Computed properties of Ti3V5C4 (P3m1)

This crystal was derived from Ti3Ta5C4 (P3m1; itself made from Ti3C2Si by substitution) by replacing Ta by V.

How was it computed?
VASP relaxed the cell in PBE, with PBE PAW potentials (C, Ti_sv, V_sv), a 520 eV cutoff, Gaussian smearing of 0.1 eV. A copy was also relaxed with the machine-learned potential PET-OMat-S.

Computing times, on virtual CPUs of a shared server
Method | k-points | One run
PBE (VASP) | 12×12×2 | 6 min on 6 CPUs
PET-OMat-S | n/a | under 1 s on 1 CPU
One run is the wall time to compute the 12-atom cell from scratch, at fixed geometry with those k-points, plus any analysis of its bands, orbitals and charges, which differs between methods.

A machine-learned potential finds that this structure, once disturbed, distorts and gains at least 14 meV per atom. The density of states is a broadened average over interpolated bands, and can be 20% or more from the value at the Fermi level itself. The formation energy's elemental references include diamond-cubic C. The spins were started parallel, and another order may lie lower.

Where are the atoms?
The crystal is trigonal (P3m1). Its primitive cell in extended XYZ format, in Å:
12
Lattice="1.4748 2.5544 0 -2.9496 0 0 0 0 18.5407" pbc="T T T"
C 0 1.703 8.167
C 0 0 17.11
C 0 1.703 1.202
C 0 0 10.612
Ti 0 0 6.983
Ti 0 0 2.382
Ti -1.475 0.851 18.446
V -1.475 0.851 13.862
V -1.475 0.851 4.685
V 0 1.703 16.034
V 0 1.703 11.659
V -1.475 0.851 9.372

What does the calculation predict?
Property | PBE | PET-OMat-S
Formation energy (eV/atom) | −0.448 | −0.445
Spin moment per atom (μB) | 0.09 | n/a
Volume per atom (Å³) | 11.64 | 11.61
Density of states within 0.4 eV of E_F (states/eV per atom) | 0.82 | n/a

It has no band gap in PBE, and the states at the Fermi level are mainly V d.

What is known of its stability?
At 0 K, PET-OMat-S finds it unstable against strain.